Relaxed structures: Zr6CoGa2

The amount of Ta in Zr6CoGa2 was varied, by putting it in place of one Zr atom (14-fold site) in cells of 27, 18 and 9 atoms. In each cell the atoms and the lattice relaxed.

Zr6CoGa2 (P-62m), relaxed in r2SCAN (our DFT code):
{"group": "P-62m", "cell": {"a": 7.816, "c": 3.368}, "sites": [["Co", "1a", 0, 0, 0], ["Ga", "2d", "1/3", "2/3", 0.5], ["Zr", "3f", 0, 0.4049, 0], ["Zr", "3g", 0, 0.7518, 0.5]]}

Zr6CoGa2 (P-62m), relaxed in r2SCAN+SOC (our DFT code):
{"group": "P-62m", "cell": {"a": 7.816, "c": 3.369}, "sites": [["Co", "1a", 0, 0, 0], ["Ga", "2d", "1/3", "2/3", 0.5], ["Zr", "3f", 0, 0.4048, 0], ["Zr", "3g", 0, 0.7518, 0.5]]}

Zr6CoGa2 (P-62m), relaxed in HSEsol (our DFT code):
{"group": "P-62m", "cell": {"a": 7.765, "c": 3.32}, "sites": [["Co", "1a", 0, 0, 0], ["Ga", "2d", "1/3", "2/3", 0.5], ["Zr", "3f", 0, 0.4052, 0], ["Zr", "3g", 0, 0.7535, 0.5]]}

Zr6CoGa2 (P-62m), relaxed in HSE06 (our DFT code):
{"group": "P-62m", "cell": {"a": 7.833, "c": 3.35}, "sites": [["Co", "1a", 0, 0, 0], ["Ga", "2d", "1/3", "2/3", 0.5], ["Zr", "3f", 0, 0.4048, 0], ["Zr", "3g", 0, 0.754, 0.5]]}

Zr6CoGa2 (P-62m), relaxed in rev-vdW-DF2 (CP2K):
{"group": "P-62m", "cell": {"a": 7.818, "c": 3.348}, "sites": [["Co", "1a", 0, 0, 0], ["Ga", "2d", "1/3", "2/3", 0.5], ["Zr", "3f", 0, 0.4043, 0], ["Zr", "3g", 0, 0.7497, 0.5]]}

Ta substituting for Zr (14-fold site) in Zr6CoGa2 (P-62m), 5.56% Ta, relaxed in r2SCAN (our DFT code):
{"group": "Amm2", "cell": {"a": 10.067, "b": 13.499, "c": 7.791}, "sites": [["Co", "2a", 0, 0, 0.0001], ["Co", "4c", 0.3397, 0, 0.9939], ["Ga", "4e", 0.5, 0.1663, 0.5021], ["Ga", "8f", 0.168, 0.1676, 0.4982], ["Ta", "2b", 0.5, 0, 0.7536], ["Zr", "2a", 0, 0, 0.4058], ["Zr", "4c", 0.1693, 0, 0.7502], ["Zr", "4c", 0.3374, 0, 0.412], ["Zr", "4d", 0, 0.2024, 0.7963], ["Zr", "4e", 0.5, 0.1245, 0.1268], ["Zr", "8f", 0.1667, 0.1231, 0.1231], ["Zr", "8f", 0.336, 0.1999, 0.7981]]}

Ta substituting for Zr (14-fold site) in Zr6CoGa2 (P-62m), 5.56% Ta, relaxed in PBEsol (our DFT code):
{"group": "Amm2", "cell": {"a": 9.923, "b": 13.37, "c": 7.717}, "sites": [["Co", "2a", 0, 0, 0.9998], ["Co", "4c", 0.3388, 0, 0.9948], ["Ga", "4e", 0.5, 0.1661, 0.5021], ["Ga", "8f", 0.168, 0.1675, 0.4986], ["Ta", "2b", 0.5, 0, 0.7512], ["Zr", "2a", 0, 0, 0.4051], ["Zr", "4c", 0.1687, 0, 0.7483], ["Zr", "4c", 0.3366, 0, 0.4112], ["Zr", "4d", 0, 0.2027, 0.7963], ["Zr", "4e", 0.5, 0.1253, 0.1273], ["Zr", "8f", 0.1668, 0.1242, 0.1241], ["Zr", "8f", 0.336, 0.2, 0.7983]]}

Ta substituting for Zr (14-fold site) in Zr6CoGa2 (P-62m), 5.56% Ta, relaxed in HSEsol (our DFT code):
{"group": "Amm2", "cell": {"a": 9.92, "b": 13.421, "c": 7.739}, "sites": [["Co", "2a", 0, 0, 0.0013], ["Co", "4c", 0.3395, 0, 0.9954], ["Ga", "4e", 0.5, 0.1668, 0.5021], ["Ga", "8f", 0.1689, 0.1674, 0.4974], ["Ta", "2b", 0.5, 0, 0.7552], ["Zr", "2a", 0, 0, 0.4063], ["Zr", "4c", 0.1701, 0, 0.7511], ["Zr", "4c", 0.3392, 0, 0.4126], ["Zr", "4d", 0, 0.2027, 0.7955], ["Zr", "4e", 0.5, 0.1238, 0.1269], ["Zr", "8f", 0.1657, 0.1223, 0.1218], ["Zr", "8f", 0.3362, 0.1995, 0.7983]]}

Ta substituting for Zr (14-fold site) in Zr6CoGa2 (P-62m), 5.56% Ta, relaxed in HSE06 (our DFT code):
{"group": "Amm2", "cell": {"a": 10.01, "b": 13.541, "c": 7.805}, "sites": [["Co", "2a", 0, 0, 0.0015], ["Co", "4c", 0.3396, 0, 0.9951], ["Ga", "4e", 0.5, 0.1669, 0.5019], ["Ga", "8f", 0.169, 0.1675, 0.4974], ["Ta", "2b", 0.5, 0, 0.7559], ["Zr", "2a", 0, 0, 0.406], ["Zr", "4c", 0.1701, 0, 0.7517], ["Zr", "4c", 0.3395, 0, 0.4122], ["Zr", "4d", 0, 0.2024, 0.7959], ["Zr", "4e", 0.5, 0.1236, 0.1266], ["Zr", "8f", 0.1655, 0.122, 0.1215], ["Zr", "8f", 0.3364, 0.1992, 0.7985]]}

Ta substituting for Zr (14-fold site) in Zr6CoGa2 (P-62m), 8.33% Ta, relaxed in r2SCAN (our DFT code):
{"group": "Amm2", "cell": {"a": 6.725, "b": 13.451, "c": 7.766}, "sites": [["Co", "4c", 0.262, 0, 0.9935], ["Ga", "4d", 0, 0.1684, 0.4974], ["Ga", "4e", 0.5, 0.1663, 0.5015], ["Ta", "2b", 0.5, 0, 0.7509], ["Zr", "2a", 0, 0, 0.7514], ["Zr", "4c", 0.2562, 0, 0.4122], ["Zr", "4d", 0, 0.1213, 0.1225], ["Zr", "4e", 0.5, 0.1251, 0.1267], ["Zr", "8f", 0.253, 0.1999, 0.7976]]}

Ta substituting for Zr (14-fold site) in Zr6CoGa2 (P-62m), 8.33% Ta, relaxed in PBEsol (our DFT code):
{"group": "Amm2", "cell": {"a": 6.628, "b": 13.328, "c": 7.693}, "sites": [["Co", "4c", 0.2598, 0, 0.9944], ["Ga", "4d", 0, 0.1684, 0.4978], ["Ga", "4e", 0.5, 0.1661, 0.5014], ["Ta", "2b", 0.5, 0, 0.7487], ["Zr", "2a", 0, 0, 0.749], ["Zr", "4c", 0.2547, 0, 0.4112], ["Zr", "4d", 0, 0.1227, 0.1238], ["Zr", "4e", 0.5, 0.1259, 0.1271], ["Zr", "8f", 0.2532, 0.1999, 0.7977]]}

Ta substituting for Zr (14-fold site) in Zr6CoGa2 (P-62m), 8.33% Ta, relaxed in HSEsol (our DFT code):
{"group": "Amm2", "cell": {"a": 6.628, "b": 13.385, "c": 7.714}, "sites": [["Co", "4c", 0.2577, 0, 0.9954], ["Ga", "4d", 0, 0.1679, 0.4959], ["Ga", "4e", 0.5, 0.1682, 0.5013], ["Ta", "2b", 0.5, 0, 0.753], ["Zr", "2a", 0, 0, 0.7508], ["Zr", "4c", 0.265, 0, 0.4137], ["Zr", "4d", 0, 0.121, 0.1216], ["Zr", "4e", 0.5, 0.1237, 0.126], ["Zr", "8f", 0.2501, 0.1995, 0.7972]]}

Ta substituting for Zr (14-fold site) in Zr6CoGa2 (P-62m), 8.33% Ta, relaxed in HSE06 (our DFT code):
{"group": "Amm2", "cell": {"a": 6.684, "b": 13.529, "c": 7.779}, "sites": [["Co", "4c", 0.255, 0, 0.9948], ["Ga", "4d", 0, 0.1664, 0.4957], ["Ga", "4e", 0.5, 0.1693, 0.5016], ["Ta", "2b", 0.5, 0, 0.7542], ["Zr", "2a", 0, 0, 0.7509], ["Zr", "4c", 0.2687, 0, 0.4134], ["Zr", "4d", 0, 0.1222, 0.1229], ["Zr", "4e", 0.5, 0.1216, 0.124], ["Zr", "8f", 0.2404, 0.1994, 0.7976]]}

Ta substituting for Zr (14-fold site) in Zr6CoGa2 (P-62m), 16.7% Ta, relaxed in r2SCAN (our DFT code):
9
Lattice="0 0 3.3453 7.7218 0 0 -3.8609 6.6963 0" pbc="T T T"
Zr 3.23 0 0
Co 7.638 0 0
Zr 6.156 2.652 0
Zr 2.295 4.044 0
Ta 5.799 0 1.673
Zr 0.962 1.644 1.673
Ga 3.853 2.242 1.673
Ga -0.008 4.454 1.673
Zr -2.899 5.052 1.673

Ta substituting for Zr (14-fold site) in Zr6CoGa2 (P-62m), 16.7% Ta, relaxed in PBEsol (our DFT code):
9
Lattice="0 0 3.3021 7.6525 0 0 -3.8263 6.6356 0" pbc="T T T"
Zr 3.191 0 0
Co 7.579 0 0
Zr 6.103 2.631 0
Zr 2.276 4.005 0
Ta 5.729 0 1.651
Zr 0.958 1.643 1.651
Ga 3.821 2.221 1.651
Ga -0.005 4.414 1.651
Zr -2.868 4.992 1.651

Ta substituting for Zr (14-fold site) in Zr6CoGa2 (P-62m), 16.7% Ta, relaxed in r2SCAN+SOC (our DFT code):
9
Lattice="0 0 3.3456 7.7205 0 0 -3.8602 6.6945 0" pbc="T T T"
Zr 3.229 0 0
Co 7.637 0 0
Zr 6.155 2.651 0
Zr 2.295 4.043 0
Ta 5.799 0 1.673
Zr 0.962 1.644 1.673
Ga 3.852 2.242 1.673
Ga -0.008 4.453 1.673
Zr -2.899 5.05 1.673

Ta substituting for Zr (14-fold site) in Zr6CoGa2 (P-62m), 16.7% Ta, relaxed in HSEsol (our DFT code):
9
Lattice="0 0 3.2951 7.6752 0 0 -3.8376 6.6587 0" pbc="T T T"
Zr 3.213 0 0
Co 7.616 0 0
Zr 6.117 2.632 0
Zr 2.279 4.026 0
Ta 5.772 0 1.648
Zr 0.949 1.624 1.648
Ga 3.821 2.231 1.648
Ga -0.016 4.427 1.648
Zr -2.889 5.035 1.648

Ta substituting for Zr (14-fold site) in Zr6CoGa2 (P-62m), 16.7% Ta, relaxed in HSE06 (our DFT code):
9
Lattice="0 0 3.3237 7.7384 0 0 -3.8692 6.7172 0" pbc="T T T"
Zr 3.239 0 0
Co 7.677 0 0
Zr 6.168 2.652 0
Zr 2.299 4.066 0
Ta 5.825 0 1.662
Zr 0.956 1.635 1.662
Ga 3.852 2.253 1.662
Ga -0.017 4.465 1.662
Zr -2.914 5.082 1.662

Ta substituting for Zr (14-fold site) in Zr6CoGa2 (P-62m), 16.7% Ta, relaxed in rev-vdW-DF2 (CP2K):
9
Lattice="0 0 3.3305 7.7242 0 0 -3.8621 6.6983 0" pbc="T T T"
Zr 3.223 0 0
Co 7.643 0 0
Zr 6.16 2.652 0
Zr 2.298 4.046 0
Ta 5.787 0 1.665
Zr 0.968 1.658 1.665
Ga 3.856 2.244 1.665
Ga -0.006 4.455 1.665
Zr -2.894 5.04 1.665
